Tetragonal HfTaNbAu from first principles

This crystal was built from Zr2NbAu (P4/mmm) by replacing Zr by Ta, then replacing 50% of the Ta by Hf in an ordered pattern.

Method
r2SCAN: meta-GGA DFT (our DFT code), gave the structure
HSE06: hybrid DFT (our DFT code), relaxed for itself
PBEsol: plane-wave DFT (our DFT code), relaxed for itself
PET-OMat-S: machine-learned potential, relaxed for itself

Computing times, on virtual CPUs of a shared AMD EPYC server
Method | k-points | One run
r2SCAN (our DFT code) | 8×8×8 | 72 s on 1 CPU
r2SCAN (VASP) | 8×8×8 | not given
PBEsol (our DFT code) | 8×8×8 | 49 s on 1 CPU
MS1 (VASP) | 8×8×8 | not given
r2SCAN (our DFT code, second run) | 8×8×8 | 62 s on 1 CPU
HSE06 (our DFT code) | 7×7×7 | 74 s on 8 CPUs
PET-OMat-S | n/a | under 1 s on 1 CPU
One run is the wall time to compute the 8-atom cell from scratch, at fixed geometry with those k-points, plus any analysis of its bands, orbitals and charges, which differs between methods.

HSE06 tends to make a metal's bands too wide and its moments too large, so a GGA is often nearer to measurement. The density of states is a broadened average over interpolated bands, and can be 20% or more from the value at the Fermi level itself.

Properties
Property | r2SCAN | HSE06 | PBEsol | PET-OMat-S
Formation energy (eV/atom) | −0.183 | −0.170 | −0.191 | −0.188
Volume per atom (Å³) | 18.54 | 18.58 | 18.11 | 18.86
Bulk modulus (GPa) | n/a | 170 | 176 | 153
Density of states within 0.4 eV of E_F (states/eV per atom) | 0.81 | 0.68 | 0.84 | n/a
Shear modulus (GPa) | n/a | 58 | 58 | 50
Debye temperature from elasticity (K) | n/a | 253 | 252 | 235

It has no band gap in r2SCAN. It has none in HSE06 either.

Stability
At 0 K, r2SCAN finds no imaginary vibration at the zone centre. Its r2SCAN energy of mixing from Ta2NbAu and Hf2NbAu in the P4/mmm structure is −9 meV/atom.

Structure
{"space_group": "I4/mmm (No. 139)", "abc_angstrom": [4.805, 4.805, 12.844], "angles": [90, 90, 90], "sites": [["Ta", "4e", 0, 0, 0.1298], ["Hf", "4e", 0, 0, 0.3716], ["Nb", "4d", 0, 0.5, 0.25], ["Au", "4c", 0, 0.5, 0]]}